Relaxed structures: CH2ClI

In CH2ClI, every C atom was replaced by Si or Ge. Each began in the structure of CH2ClI, and the atoms and the lattice relaxed within its symmetry.

CH2ClI (Pna21), relaxed in HSE06+D3 (VASP):
{"group": "Pna2_1", "cell": {"a": 8.385, "b": 4.729, "c": 21.386}, "sites": [["C", "4a", 0.0779, 0.5083, 0.1478], ["C", "4a", 0.1986, 0.4744, 0.9438], ["Cl", "4a", 0.0015, 0.7458, 0.0924], ["Cl", "4a", 0.2101, 0.7463, 0.4975], ["H", "4a", 0.09, 0.3014, 0.1264], ["H", "4a", 0.0948, 0.3705, 0.924], ["H", "4a", 0.1671, 0.6695, 0.9675], ["H", "4a", 0.1911, 0.5878, 0.1651], ["I", "4a", 0.0751, 0.5385, 0.727], ["I", "4a", 0.1514, 0.0878, 0.3671]]}

CH2ClI (Pna21), relaxed in r2SCAN+rVV10 (our DFT code) (doubtful: it relaxed to a cell whose proportions differ from the given one's by over 8%):
{"group": "Pna2_1", "cell": {"a": 7.646, "b": 4.856, "c": 20.805}, "sites": [["C", "4a", 0.0581, 0.5006, 0.1418], ["C", "4a", 0.2275, 0.489, 0.9499], ["Cl", "4a", 0.0019, 0.2317, 0.5883], ["Cl", "4a", 0.2031, 0.7232, 0.502], ["H", "4a", 0.0485, 0.305, 0.1169], ["H", "4a", 0.1015, 0.4332, 0.9298], ["H", "4a", 0.1887, 0.542, 0.1597], ["H", "4a", 0.224, 0.6816, 0.9763], ["I", "4a", 0.1002, 0.0527, 0.3693], ["I", "4a", 0.1106, 0.5216, 0.7247]]}

SiH2ClI (Pna21), relaxed in HSE06+D3 (VASP):
{"group": "Pna2_1", "cell": {"a": 9.258, "b": 4.589, "c": 24.778}, "sites": [["Cl", "4a", 0.0111, 0.3019, 0.5945], ["Cl", "4a", 0.2287, 0.8072, 0.4971], ["H", "4a", 0.0457, 0.2587, 0.9179], ["H", "4a", 0.0584, 0.7285, 0.966], ["H", "4a", 0.2, 0.2739, 0.126], ["H", "4a", 0.2152, 0.7455, 0.1733], ["I", "4a", 0.0215, 0.6757, 0.7262], ["I", "4a", 0.2193, 0.1886, 0.366], ["Si", "4a", 0.1211, 0.5159, 0.1515], ["Si", "4a", 0.1386, 0.4893, 0.9402]]}

SiH2ClI (Pna21), relaxed in rVV10 (our DFT code):
{"group": "Pna2_1", "cell": {"a": 8.833, "b": 4.339, "c": 24.057}, "sites": [["Cl", "4a", 0.0148, 0.2824, 0.5912], ["Cl", "4a", 0.2263, 0.7871, 0.5003], ["H", "4a", 0.038, 0.2388, 0.9166], ["H", "4a", 0.0491, 0.7385, 0.968], ["H", "4a", 0.2078, 0.2634, 0.1241], ["H", "4a", 0.2217, 0.7653, 0.1746], ["I", "4a", 0.029, 0.688, 0.7289], ["I", "4a", 0.2133, 0.2028, 0.3633], ["Si", "4a", 0.1253, 0.5195, 0.151], ["Si", "4a", 0.1331, 0.4856, 0.9406]]}

SiH2ClI (Pna21), relaxed in r2SCAN+D3(BJ) (our DFT code):
{"group": "Pna2_1", "cell": {"a": 8.924, "b": 4.389, "c": 24.436}, "sites": [["Cl", "4a", 0.0134, 0.2923, 0.5926], ["Cl", "4a", 0.2276, 0.7963, 0.499], ["H", "4a", 0.0406, 0.2455, 0.9177], ["H", "4a", 0.0506, 0.7353, 0.9675], ["H", "4a", 0.2074, 0.2673, 0.1245], ["H", "4a", 0.2188, 0.7586, 0.1737], ["I", "4a", 0.0239, 0.6929, 0.7262], ["I", "4a", 0.2176, 0.2029, 0.3658], ["Si", "4a", 0.1241, 0.5166, 0.1507], ["Si", "4a", 0.1347, 0.4879, 0.9409]]}

SiH2ClI (Pna21), relaxed in r2SCAN+rVV10 (our DFT code):
{"group": "Pna2_1", "cell": {"a": 8.857, "b": 4.356, "c": 24.343}, "sites": [["Cl", "4a", 0.0131, 0.291, 0.5924], ["Cl", "4a", 0.2281, 0.7949, 0.4991], ["H", "4a", 0.0384, 0.2439, 0.9173], ["H", "4a", 0.048, 0.738, 0.9676], ["H", "4a", 0.2096, 0.2643, 0.1243], ["H", "4a", 0.2208, 0.7599, 0.1741], ["I", "4a", 0.0239, 0.6963, 0.7266], ["I", "4a", 0.218, 0.2065, 0.3655], ["Si", "4a", 0.1256, 0.5156, 0.1508], ["Si", "4a", 0.1328, 0.4887, 0.9409]]}

GeH2ClI (Pna21), relaxed in HSE06+D3 (VASP):
{"group": "Pna2_1", "cell": {"a": 9.166, "b": 4.616, "c": 24.863}, "sites": [["Cl", "4a", 0.0104, 0.2841, 0.5936], ["Cl", "4a", 0.23, 0.7869, 0.4979], ["Ge", "4a", 0.1261, 0.4852, 0.94], ["Ge", "4a", 0.1334, 0.5188, 0.1517], ["H", "4a", 0.034, 0.2456, 0.9159], ["H", "4a", 0.0488, 0.7304, 0.9687], ["H", "4a", 0.2099, 0.2717, 0.1233], ["H", "4a", 0.2261, 0.7584, 0.1755], ["I", "4a", 0.0208, 0.6806, 0.7269], ["I", "4a", 0.22, 0.1904, 0.3651]]}

GeH2ClI (Pna21), relaxed in rVV10 (our DFT code):
{"group": "Pna2_1", "cell": {"a": 8.76, "b": 4.357, "c": 24.197}, "sites": [["Cl", "4a", 0.0135, 0.2606, 0.5901], ["Cl", "4a", 0.226, 0.7663, 0.5015], ["Ge", "4a", 0.12, 0.483, 0.9403], ["Ge", "4a", 0.1396, 0.5216, 0.1513], ["H", "4a", 0.0263, 0.2223, 0.9146], ["H", "4a", 0.0398, 0.7447, 0.9711], ["H", "4a", 0.2175, 0.2557, 0.121], ["H", "4a", 0.2354, 0.7801, 0.1767], ["I", "4a", 0.0291, 0.6884, 0.7302], ["I", "4a", 0.2128, 0.2046, 0.362]]}

GeH2ClI (Pna21), relaxed in r2SCAN+D3(BJ) (our DFT code):
{"group": "Pna2_1", "cell": {"a": 8.848, "b": 4.408, "c": 24.539}, "sites": [["Cl", "4a", 0.0121, 0.2766, 0.5916], ["Cl", "4a", 0.2276, 0.7813, 0.5], ["Ge", "4a", 0.1221, 0.4869, 0.9408], ["Ge", "4a", 0.1376, 0.5172, 0.1509], ["H", "4a", 0.0303, 0.2324, 0.916], ["H", "4a", 0.0415, 0.7416, 0.9701], ["H", "4a", 0.2169, 0.26, 0.1219], ["H", "4a", 0.2306, 0.7706, 0.1754], ["I", "4a", 0.0227, 0.6953, 0.7273], ["I", "4a", 0.2185, 0.2063, 0.3648]]}

GeH2ClI (Pna21), relaxed in r2SCAN+rVV10 (our DFT code):
{"group": "Pna2_1", "cell": {"a": 8.775, "b": 4.362, "c": 24.433}, "sites": [["Cl", "4a", 0.0122, 0.2743, 0.5914], ["Cl", "4a", 0.2284, 0.7787, 0.5002], ["Ge", "4a", 0.1198, 0.4869, 0.9407], ["Ge", "4a", 0.1391, 0.5172, 0.151], ["H", "4a", 0.0279, 0.2289, 0.9156], ["H", "4a", 0.0385, 0.7442, 0.9702], ["H", "4a", 0.2192, 0.2575, 0.1217], ["H", "4a", 0.2321, 0.7742, 0.1759], ["I", "4a", 0.0228, 0.6984, 0.7277], ["I", "4a", 0.219, 0.2093, 0.3644]]}
